Relaxed structures: KZnF3

In KZnF3, a fraction x of the K atoms was replaced by Rb. Every composition used one cell of 10 atoms with 2 of these sites, and the atoms and the lattice relaxed.

KZnF3 (Pm-3m), relaxed in r2SCAN (VASP):
{"group": "Pm-3m", "cell": {"a": 4.051}, "sites": [["F", "3c", 0, 0.5, 0.5], ["K", "1a", 0, 0, 0], ["Zn", "1b", 0.5, 0.5, 0.5]]}

RbKZn2F6 (Fm-3m), relaxed in r2SCAN (VASP):
{"group": "Fm-3m", "cell": {"a": 8.165}, "sites": [["F", "24d", 0, 0.25, 0.25], ["K", "4b", 0, 0, 0.5], ["Rb", "4a", 0, 0, 0], ["Zn", "8c", 0.25, 0.25, 0.25]]}

RbKZn2F6 (Fm-3m), relaxed in PBEsol (Quantum ESPRESSO):
{"group": "Fm-3m", "cell": {"a": 8.157}, "sites": [["F", "24d", 0, 0.25, 0.25], ["K", "4b", 0, 0, 0.5], ["Rb", "4a", 0, 0, 0], ["Zn", "8c", 0.25, 0.25, 0.25]]}

RbZnF3 (Pm-3m), relaxed in r2SCAN (VASP):
{"group": "Pm-3m", "cell": {"a": 4.112}, "sites": [["F", "3c", 0, 0.5, 0.5], ["Rb", "1a", 0, 0, 0], ["Zn", "1b", 0.5, 0.5, 0.5]]}
